Relaxed structures: WAl12

The amount of Ti in WAl12 was varied, by putting it in place of one Al atom in cells of 52, 26 and 13 atoms. In each cell the atoms and the lattice relaxed.

WAl12 (Im-3), relaxed in LDA (VASP):
{"group": "Im-3", "cell": {"a": 7.496}, "sites": [["Al", "24g", 0, 0.186, 0.3087], ["W", "2a", 0, 0, 0]]}

WAl12 (Im-3), relaxed in HISS+SOC (our DFT code):
{"group": "Im-3", "cell": {"a": 7.531}, "sites": [["Al", "24g", 0, 0.1856, 0.3082], ["W", "2a", 0, 0, 0]]}

Ti substituting for Al in WAl12 (Im-3), 2.08% Ti, relaxed in r2SCAN (our DFT code):
52
Lattice="7.5058 -7.5538 0 7.5211 0.0152 -7.5384 7.5211 0.0152 7.5384" pbc="T T T"
Al 9.888 -3.764 -6.085
Al 12.683 -3.769 -6.104
Al 11.261 -6.085 -5.17
Al 11.29 -1.445 -5.174
Al 6.123 -0.001 -5.22
Al 8.944 0.018 -5.212
Al 8.949 -5.182 -3.766
W 11.263 -3.759 -3.755
Al 8.961 -2.34 -3.773
Al 13.57 -2.339 -3.779
Al 13.581 -5.163 -3.746
Al 11.262 -6.084 -2.363
Al 11.263 -1.437 -2.354
Al 13.615 -7.526 -2.32
Al 8.931 0.013 -2.323
Al 7.49 -5.236 -1.402
Al 15.058 -5.207 -1.399
Al 9.842 -3.755 -1.448
Al 12.667 -3.753 -1.439
Al 7.505 -2.272 -1.416
Al 15.044 -2.306 -1.419
W 15.025 -7.518 0
Ti 20.248 -6.168 0
Al 9.833 -6.139 0
Al 12.72 -6.119 0
Al 17.365 -6.147 0
Al 2.332 -1.421 0
Al 5.22 -1.398 0
Al 9.825 -1.375 0
Al 12.752 -1.425 0
W 15.059 0.011 0
Al 7.49 -5.236 1.402
Al 15.058 -5.207 1.399
Al 9.842 -3.755 1.448
Al 12.667 -3.753 1.439
Al 7.505 -2.272 1.416
Al 15.044 -2.306 1.419
Al 13.615 -7.526 2.32
Al 8.931 0.013 2.323
Al 11.262 -6.084 2.363
Al 11.263 -1.437 2.354
Al 13.581 -5.163 3.746
Al 8.949 -5.182 3.766
W 11.263 -3.759 3.755
Al 8.961 -2.34 3.773
Al 13.57 -2.339 3.779
Al 11.261 -6.085 5.17
Al 11.29 -1.445 5.174
Al 6.123 -0.001 5.22
Al 8.944 0.018 5.212
Al 9.888 -3.764 6.085
Al 12.683 -3.769 6.104

Ti substituting for Al in WAl12 (Im-3), 2.08% Ti, relaxed in PBEsol (our DFT code):
52
Lattice="7.5028 -7.5514 0 7.5189 0.016 -7.5357 7.5189 0.016 7.5357" pbc="T T T"
Al 9.888 -3.759 -6.091
Al 12.669 -3.771 -6.114
Al 11.266 -6.087 -5.171
Al 11.288 -1.434 -5.164
Al 6.124 0.004 -5.219
Al 8.93 0.017 -5.199
Al 8.936 -5.172 -3.766
W 11.259 -3.758 -3.755
Al 8.944 -2.351 -3.772
Al 13.575 -2.344 -3.778
Al 13.587 -5.149 -3.743
Al 11.259 -6.096 -2.377
Al 11.257 -1.427 -2.366
Al 13.622 -7.523 -2.33
Al 8.922 0.015 -2.329
Al 7.485 -5.225 -1.391
Al 15.053 -5.193 -1.389
Al 9.847 -3.759 -1.44
Al 12.652 -3.749 -1.428
Al 7.502 -2.283 -1.404
Al 15.034 -2.314 -1.407
W 15.022 -7.513 0
Al 17.38 -6.155 0
Ti 20.254 -6.166 0
Al 9.84 -6.15 0
Al 12.705 -6.127 0
Al 2.343 -1.411 0
Al 5.21 -1.388 0
Al 9.827 -1.371 0
Al 12.727 -1.402 0
W 15.057 0.01 0
Al 7.485 -5.225 1.391
Al 15.053 -5.193 1.389
Al 9.847 -3.759 1.44
Al 12.652 -3.749 1.428
Al 7.502 -2.283 1.404
Al 15.034 -2.314 1.407
Al 13.622 -7.523 2.33
Al 8.922 0.015 2.329
Al 11.259 -6.096 2.377
Al 11.257 -1.427 2.366
Al 13.587 -5.149 3.743
Al 8.936 -5.172 3.766
W 11.259 -3.758 3.755
Al 8.944 -2.351 3.772
Al 13.575 -2.344 3.778
Al 11.266 -6.087 5.171
Al 11.288 -1.434 5.164
Al 6.124 0.004 5.219
Al 8.93 0.017 5.199
Al 9.888 -3.759 6.091
Al 12.669 -3.771 6.114

Ti substituting for Al in WAl12 (Im-3), 2.08% Ti, relaxed in HSE06 (our DFT code):
52
Lattice="7.5179 -7.5707 0 7.5332 0.0152 -7.5544 7.5332 0.0152 7.5544" pbc="T T T"
Al 9.906 -3.766 -6.1
Al 12.697 -3.783 -6.126
Al 11.286 -6.103 -5.184
Al 11.309 -1.441 -5.179
Al 6.134 -0.001 -5.231
Al 8.951 0.018 -5.215
Al 8.957 -5.188 -3.775
W 11.281 -3.77 -3.765
Al 8.966 -2.354 -3.784
Al 13.593 -2.349 -3.79
Al 13.609 -5.164 -3.745
Al 11.278 -6.107 -2.379
Al 11.277 -1.441 -2.369
Al 13.644 -7.539 -2.329
Al 8.941 0.013 -2.333
Al 9.862 -3.766 -1.45
Al 7.5 -5.243 -1.399
Al 15.089 -5.213 -1.393
Al 12.677 -3.761 -1.435
Al 7.516 -2.278 -1.412
Al 15.065 -2.314 -1.415
W 15.053 -7.533 0
Al 9.858 -6.162 0
Al 17.41 -6.171 0
Ti 20.298 -6.188 0
Al 12.737 -6.14 0
Al 2.347 -1.415 0
Al 5.226 -1.396 0
Al 9.841 -1.377 0
Al 12.762 -1.423 0
W 15.079 0.014 0
Al 7.5 -5.243 1.399
Al 15.089 -5.213 1.393
Al 12.677 -3.761 1.435
Al 7.516 -2.278 1.412
Al 15.065 -2.314 1.415
Al 9.862 -3.766 1.45
Al 13.644 -7.539 2.329
Al 8.941 0.013 2.333
Al 11.278 -6.107 2.379
Al 11.277 -1.441 2.369
Al 13.609 -5.164 3.745
Al 8.957 -5.188 3.775
W 11.281 -3.77 3.765
Al 8.966 -2.354 3.784
Al 13.593 -2.349 3.79
Al 11.286 -6.103 5.184
Al 11.309 -1.441 5.179
Al 6.134 -0.001 5.231
Al 8.951 0.018 5.215
Al 9.906 -3.766 6.1
Al 12.697 -3.783 6.126

Ti substituting for Al in WAl12 (Im-3), 4.17% Ti, relaxed in r2SCAN (our DFT code):
26
Lattice="0 0 -7.5426 -7.5009 -0.037 0 0.0373 7.6001 0" pbc="T T T"
Al -7.479 2.295 -6.147
Al -5.139 3.778 -6.085
Al -2.336 3.799 -6.117
Al 0.016 5.298 -6.114
Al -1.408 -0.003 -5.221
Al -3.751 1.443 -5.171
Al -3.726 6.102 -5.18
Al -6.04 7.562 -5.209
Al -6.065 2.346 -3.771
Al -1.44 2.374 -3.771
W -3.749 3.781 -3.771
Al -6.042 5.205 -3.771
Al -1.455 5.219 -3.771
Al -3.751 1.443 -2.372
Al -3.726 6.102 -2.363
Al -1.408 -0.003 -2.321
Al -6.04 7.562 -2.334
Al -5.139 3.778 -1.457
Al -7.479 2.295 -1.396
Al -2.336 3.799 -1.426
Al 0.016 5.298 -1.429
Al -5.151 1.35 0
Ti -2.271 1.399 0
Al -5.15 6.151 0
Al -2.258 6.167 0
W -7.45 7.559 0

Ti substituting for Al in WAl12 (Im-3), 4.17% Ti, relaxed in PBEsol (our DFT code):
26
Lattice="0 0 -7.5374 -7.4988 -0.0387 0 0.0391 7.5971 0" pbc="T T T"
Al -7.479 2.302 -6.152
Al -5.135 3.772 -6.087
Al -2.345 3.795 -6.125
Al 0.013 5.284 -6.121
Al -1.402 0.001 -5.217
Al -3.742 1.436 -5.167
Al -3.725 6.106 -5.167
Al -6.043 7.558 -5.197
Al -6.07 2.352 -3.769
Al -1.429 2.384 -3.769
W -3.748 3.777 -3.769
Al -6.052 5.191 -3.769
Al -1.446 5.211 -3.769
Al -3.742 1.436 -2.371
Al -3.725 6.106 -2.371
Al -1.402 0.001 -2.32
Al -6.043 7.558 -2.341
Al -5.135 3.772 -1.45
Al -7.479 2.302 -1.385
Al -2.345 3.795 -1.413
Al 0.013 5.284 -1.416
Al -5.13 1.333 0
Ti -2.259 1.398 0
Al -5.143 6.147 0
Al -2.274 6.186 0
W -7.442 7.553 0

Ti substituting for Al in WAl12 (Im-3), 4.17% Ti, relaxed in HSE06 (our DFT code):
26
Lattice="0 0 -7.562 -7.5084 -0.0341 0 0.0344 7.6169 0" pbc="T T T"
Al -7.486 2.307 -6.17
Al -5.149 3.794 -6.096
Al -2.35 3.801 -6.144
Al 0.009 5.311 -6.135
Al -1.406 0.001 -5.235
Al -3.751 1.444 -5.184
Al -3.733 6.118 -5.186
Al -6.051 7.582 -5.214
Al -6.08 2.358 -3.781
Al -1.438 2.392 -3.781
W -3.755 3.789 -3.781
Al -6.062 5.211 -3.781
Al -1.459 5.23 -3.781
Al -3.751 1.444 -2.378
Al -3.733 6.118 -2.376
Al -1.406 0.001 -2.327
Al -6.051 7.582 -2.348
Al -5.149 3.794 -1.466
Al -7.486 2.307 -1.392
Al -2.35 3.801 -1.418
Al 0.009 5.311 -1.427
W -7.494 -0.034 0
Al -5.139 1.346 0
Ti -2.256 1.39 0
Al -5.15 6.17 0
Al -2.267 6.182 0

Ti substituting for Al in WAl12 (Im-3), 8.33% Ti, relaxed in r2SCAN (our DFT code):
13
Lattice="-3.777 -3.8681 3.7499 3.777 3.8681 3.7499 -3.7188 3.8117 -3.7499" pbc="T T T"
Al -2.304 3.831 -1.401
W -0.008 0.006 0
Al -5.183 1.373 0
Ti -2.274 1.395 0
Al 0.028 2.342 1.386
Al -2.304 3.831 1.401
Al 0.028 5.349 1.405
Al -1.42 -0.002 2.322
Al -3.749 1.48 2.345
Al -3.749 -1.526 2.364
Al -1.436 2.397 3.75
Al 1.478 2.397 3.75
Al -1.42 -0.002 5.177

Ti substituting for Al in WAl12 (Im-3), 8.33% Ti, relaxed in PBEsol (our DFT code):
13
Lattice="-3.7756 -3.8678 3.7481 3.7756 3.8678 3.7481 -3.7103 3.8045 -3.7481" pbc="T T T"
Al -2.308 3.825 -1.39
W -0.006 0.003 0
Al -5.157 1.35 0
Ti -2.26 1.394 0
Al 0.027 2.346 1.376
Al -2.308 3.825 1.39
Al 0.035 5.334 1.401
Al -1.418 -0.004 2.32
Al -3.74 1.466 2.347
Al -3.749 -1.521 2.372
Al -1.423 2.395 3.748
Al 1.46 2.417 3.748
Al -1.418 -0.004 5.177

Ti substituting for Al in WAl12 (Im-3), 8.33% Ti, relaxed in LDA (VASP):
13
Lattice="-3.7543 -3.8541 3.7239 3.7543 3.8541 3.7239 -3.6817 3.7835 -3.7239" pbc="T T T"
Al -2.285 3.806 -1.38
W -0.005 0.003 0
Al -5.117 1.335 0
Ti -2.237 1.395 0
Al 0.03 2.331 1.368
Al -2.285 3.806 1.38
Al 0.04 5.313 1.397
Al -1.414 -0.006 2.304
Al -3.714 1.459 2.327
Al -3.724 -1.523 2.356
Al -1.414 2.374 3.724
Al 1.449 2.415 3.724
Al -1.414 -0.006 5.144

Ti substituting for Al in WAl12 (Im-3), 8.33% Ti, relaxed in HSE06 (our DFT code):
13
Lattice="-3.7728 -3.8753 3.7616 3.7728 3.8753 3.7616 -3.7221 3.8261 -3.7616" pbc="T T T"
Al -2.313 3.835 -1.392
W -0.011 0.007 0
Al -5.175 1.384 0
Ti -2.266 1.38 0
Al 0.027 2.344 1.384
Al -2.313 3.835 1.392
Al 0.024 5.371 1.413
Al -1.426 0.01 2.326
Al -3.749 1.496 2.348
Al -3.746 -1.531 2.378
Al -1.429 2.421 3.762
Al 1.471 2.395 3.762
Al -1.426 0.01 5.197

Ti substituting for Al in WAl12 (Im-3), 8.33% Ti, relaxed in HISS+SOC (our DFT code):
13
Lattice="-3.7548 -3.8462 3.757 3.7548 3.8462 3.757 -3.7218 3.8144 -3.757" pbc="T T T"
Al -2.32 3.809 -1.391
W -0.012 0.01 0
Ti -2.284 1.342 0
Al -5.172 1.408 0
Al 0.019 2.334 1.383
Al -2.32 3.809 1.391
Al 0.012 5.345 1.409
Al -1.415 0.023 2.324
Al -3.743 1.499 2.348
Al -3.735 -1.512 2.374
Al -1.418 2.437 3.757
Al 1.473 2.359 3.757
Al -1.415 0.023 5.19
